Relaxed structures: Mg2Cd3STe4

In Mg2Cd3STe4, every Mg atom was replaced by Be, Sn or Pb. Each began in the structure of Mg2Cd3STe4, and the atoms and the lattice relaxed within its symmetry.

Mg2Cd3STe4 (R3m), relaxed in rMS-RPBEl (VASP):
{"group": "R3m", "cell": {"a": 4.534, "c": 55.787}, "sites": [["Cd", "3a", 0, 0, 0.2025], ["Cd", "3a", 0, 0, 0.7996], ["Cd", "3a", 0, 0, 0.9947], ["Mg", "3a", 0, 0, 0.3978], ["Mg", "3a", 0, 0, 0.6053], ["S", "3a", 0, 0, 0.9486], ["Te", "3a", 0, 0, 0.1515], ["Te", "3a", 0, 0, 0.3469], ["Te", "3a", 0, 0, 0.5545], ["Te", "3a", 0, 0, 0.7485]]}

Mg2Cd3STe4 (R3m), relaxed in rev-vdW-DF2 (CP2K):
{"group": "R3m", "cell": {"a": 4.549, "c": 55.682}, "sites": [["Cd", "3a", 0, 0, 0.0053], ["Cd", "3a", 0, 0, 0.2006], ["Cd", "3a", 0, 0, 0.7971], ["Mg", "3a", 0, 0, 0.3944], ["Mg", "3a", 0, 0, 0.6024], ["S", "3a", 0, 0, 0.0515], ["Te", "3a", 0, 0, 0.2518], ["Te", "3a", 0, 0, 0.4452], ["Te", "3a", 0, 0, 0.6532], ["Te", "3a", 0, 0, 0.8484]]}

Be2Cd3STe4 (R3m), unstable to distortion according to a learned potential, relaxed in PBEsol (our DFT code):
{"group": "R3m", "cell": {"a": 4.226, "c": 53.212}, "sites": [["Be", "3a", 0, 0, 0.3965], ["Be", "3a", 0, 0, 0.6051], ["Cd", "3a", 0, 0, 0.2038], ["Cd", "3a", 0, 0, 0.7952], ["Cd", "3a", 0, 0, 0.9946], ["S", "3a", 0, 0, 0.9477], ["Te", "3a", 0, 0, 0.1522], ["Te", "3a", 0, 0, 0.3514], ["Te", "3a", 0, 0, 0.5604], ["Te", "3a", 0, 0, 0.7432]]}

Be2Cd3STe4 (R3m), unstable to distortion according to a learned potential, relaxed in r2SCAN (our DFT code):
{"group": "R3m", "cell": {"a": 4.272, "c": 53.743}, "sites": [["Be", "3a", 0, 0, 0.3953], ["Be", "3a", 0, 0, 0.6036], ["Cd", "3a", 0, 0, 0.0053], ["Cd", "3a", 0, 0, 0.2046], ["Cd", "3a", 0, 0, 0.7962], ["S", "3a", 0, 0, 0.0521], ["Te", "3a", 0, 0, 0.2567], ["Te", "3a", 0, 0, 0.4398], ["Te", "3a", 0, 0, 0.6487], ["Te", "3a", 0, 0, 0.8478]]}

Be2Cd3STe4 (R3m), unstable to distortion according to a learned potential, relaxed in rMS-RPBEl (VASP):
{"group": "R3m", "cell": {"a": 4.293, "c": 53.914}, "sites": [["Be", "3a", 0, 0, 0.3954], ["Be", "3a", 0, 0, 0.6035], ["Cd", "3a", 0, 0, 0.0051], ["Cd", "3a", 0, 0, 0.2045], ["Cd", "3a", 0, 0, 0.7962], ["S", "3a", 0, 0, 0.0522], ["Te", "3a", 0, 0, 0.2566], ["Te", "3a", 0, 0, 0.4401], ["Te", "3a", 0, 0, 0.6487], ["Te", "3a", 0, 0, 0.8479]]}

Sn2Cd3STe4 (R3m), unstable to distortion according to a learned potential, relaxed in PBEsol (our DFT code):
{"group": "R3m", "cell": {"a": 4.664, "c": 54.745}, "sites": [["Cd", "3a", 0, 0, 0.0133], ["Cd", "3a", 0, 0, 0.1931], ["Cd", "3a", 0, 0, 0.7924], ["S", "3a", 0, 0, 0.06], ["Sn", "3a", 0, 0, 0.3896], ["Sn", "3a", 0, 0, 0.6042], ["Te", "3a", 0, 0, 0.2453], ["Te", "3a", 0, 0, 0.444], ["Te", "3a", 0, 0, 0.6636], ["Te", "3a", 0, 0, 0.8445]]}

Sn2Cd3STe4 (R3m), unstable to distortion according to a learned potential, relaxed in r2SCAN (our DFT code):
{"group": "R3m", "cell": {"a": 4.711, "c": 55.594}, "sites": [["Cd", "3a", 0, 0, 0.013], ["Cd", "3a", 0, 0, 0.1931], ["Cd", "3a", 0, 0, 0.7927], ["S", "3a", 0, 0, 0.0595], ["Sn", "3a", 0, 0, 0.3906], ["Sn", "3a", 0, 0, 0.6038], ["Te", "3a", 0, 0, 0.2451], ["Te", "3a", 0, 0, 0.4444], ["Te", "3a", 0, 0, 0.6632], ["Te", "3a", 0, 0, 0.8446]]}

Sn2Cd3STe4 (R3m), unstable to distortion according to a learned potential, relaxed in rMS-RPBEl (VASP):
{"group": "R3m", "cell": {"a": 4.745, "c": 55.875}, "sites": [["Cd", "3a", 0, 0, 0.0123], ["Cd", "3a", 0, 0, 0.1938], ["Cd", "3a", 0, 0, 0.7929], ["S", "3a", 0, 0, 0.0588], ["Sn", "3a", 0, 0, 0.3904], ["Sn", "3a", 0, 0, 0.6039], ["Te", "3a", 0, 0, 0.2457], ["Te", "3a", 0, 0, 0.4445], ["Te", "3a", 0, 0, 0.6627], ["Te", "3a", 0, 0, 0.845]]}

Pb2Cd3STe4 (R3m), unstable to distortion according to a learned potential, relaxed in PBEsol (our DFT code):
{"group": "R3m", "cell": {"a": 4.634, "c": 58.931}, "sites": [["Cd", "3a", 0, 0, 0.0069], ["Cd", "3a", 0, 0, 0.1953], ["Cd", "3a", 0, 0, 0.7993], ["Pb", "3a", 0, 0, 0.3967], ["Pb", "3a", 0, 0, 0.6022], ["S", "3a", 0, 0, 0.05], ["Te", "3a", 0, 0, 0.2435], ["Te", "3a", 0, 0, 0.4507], ["Te", "3a", 0, 0, 0.6578], ["Te", "3a", 0, 0, 0.8474]]}

Pb2Cd3STe4 (R3m), unstable to distortion according to a learned potential, relaxed in r2SCAN (our DFT code):
{"group": "R3m", "cell": {"a": 4.676, "c": 59.7}, "sites": [["Cd", "3a", 0, 0, 0.0069], ["Cd", "3a", 0, 0, 0.1954], ["Cd", "3a", 0, 0, 0.7994], ["Pb", "3a", 0, 0, 0.3967], ["Pb", "3a", 0, 0, 0.6021], ["S", "3a", 0, 0, 0.0499], ["Te", "3a", 0, 0, 0.2435], ["Te", "3a", 0, 0, 0.4508], ["Te", "3a", 0, 0, 0.6579], ["Te", "3a", 0, 0, 0.8475]]}

Pb2Cd3STe4 (R3m), unstable to distortion according to a learned potential, relaxed in rMS-RPBEl (VASP):
{"group": "R3m", "cell": {"a": 4.701, "c": 60.245}, "sites": [["Cd", "3a", 0, 0, 0.2002], ["Cd", "3a", 0, 0, 0.8044], ["Cd", "3a", 0, 0, 0.9937], ["Pb", "3a", 0, 0, 0.3982], ["Pb", "3a", 0, 0, 0.6029], ["S", "3a", 0, 0, 0.9505], ["Te", "3a", 0, 0, 0.1523], ["Te", "3a", 0, 0, 0.3427], ["Te", "3a", 0, 0, 0.5488], ["Te", "3a", 0, 0, 0.7563]]}

Pb2Cd3STe4 (R3m), unstable to distortion according to a learned potential, relaxed in rev-vdW-DF2 (CP2K):
{"group": "R3m", "cell": {"a": 4.708, "c": 60.488}, "sites": [["Cd", "3a", 0, 0, 0.2003], ["Cd", "3a", 0, 0, 0.8046], ["Cd", "3a", 0, 0, 0.9933], ["Pb", "3a", 0, 0, 0.3978], ["Pb", "3a", 0, 0, 0.6031], ["S", "3a", 0, 0, 0.9504], ["Te", "3a", 0, 0, 0.1526], ["Te", "3a", 0, 0, 0.3422], ["Te", "3a", 0, 0, 0.549], ["Te", "3a", 0, 0, 0.7567]]}
